Relaxed structures: PdPt3Si4

The Pd and Pt atoms of PdPt3Si4 were arranged in different patterns on the sites that they share. All patterns used one cell of 16 atoms with 8 of these sites, and the atoms and the lattice relaxed.

PdPt3Si4 (Cc), relaxed in PBEsol:
{"group": "Cc", "cell": {"a": 7.155, "b": 11.135, "c": 6.936, "beta": 121.04}, "sites": [["Pd", "4a", 0.1554, 0.1261, 0.3114], ["Pt", "4a", 0.0946, 0.3728, 0.1911], ["Pt", "4a", 0.0963, 0.1228, 0.6921], ["Pt", "4a", 0.1525, 0.3755, 0.806], ["Si", "4a", 0.2899, 0.0349, 0.0837], ["Si", "4a", 0.2922, 0.4643, 0.5816], ["Si", "4a", 0.4564, 0.2141, 0.9164], ["Si", "4a", 0.4603, 0.2877, 0.4189]]}

PdPt3Si4 (P-1), relaxed in PBEsol:
{"group": "P-1", "cell": {"a": 6.615, "b": 6.62, "c": 6.932, "alpha": 106.14, "beta": 106.21, "gamma": 114.54}, "sites": [["Pd", "2i", 0.2814, 0.7834, 0.8128], ["Pt", "2i", 0.0265, 0.0307, 0.3077], ["Pt", "2i", 0.2212, 0.7227, 0.1933], ["Pt", "2i", 0.4693, 0.4742, 0.693], ["Si", "2i", 0.0061, 0.3302, 0.5806], ["Si", "2i", 0.0788, 0.2552, 0.0816], ["Si", "2i", 0.4238, 0.246, 0.916], ["Si", "2i", 0.4936, 0.1745, 0.4161]]}

PdPt3Si4 (Cm), relaxed in PBEsol:
{"group": "Cm", "cell": {"a": 11.133, "b": 7.153, "c": 8.144, "beta": 133.11}, "sites": [["Pd", "2a", 0.277, 0.5, 0.3093], ["Pd", "2a", 0.4717, 0, 0.1905], ["Pt", "2a", 0.2804, 0, 0.3044], ["Pt", "2a", 0.4724, 0.5, 0.1966], ["Pt", "4b", 0.2809, 0.2492, 0.8107], ["Pt", "4b", 0.4703, 0.2507, 0.6896], ["Si", "2a", 0.0779, 0, 0.5851], ["Si", "2a", 0.0781, 0.5, 0.5806], ["Si", "2a", 0.4946, 0.5, 0.9171], ["Si", "2a", 0.4959, 0, 0.9179], ["Si", "4b", 0.1733, 0.2505, 0.4179], ["Si", "4b", 0.2553, 0.2534, 0.0823]]}
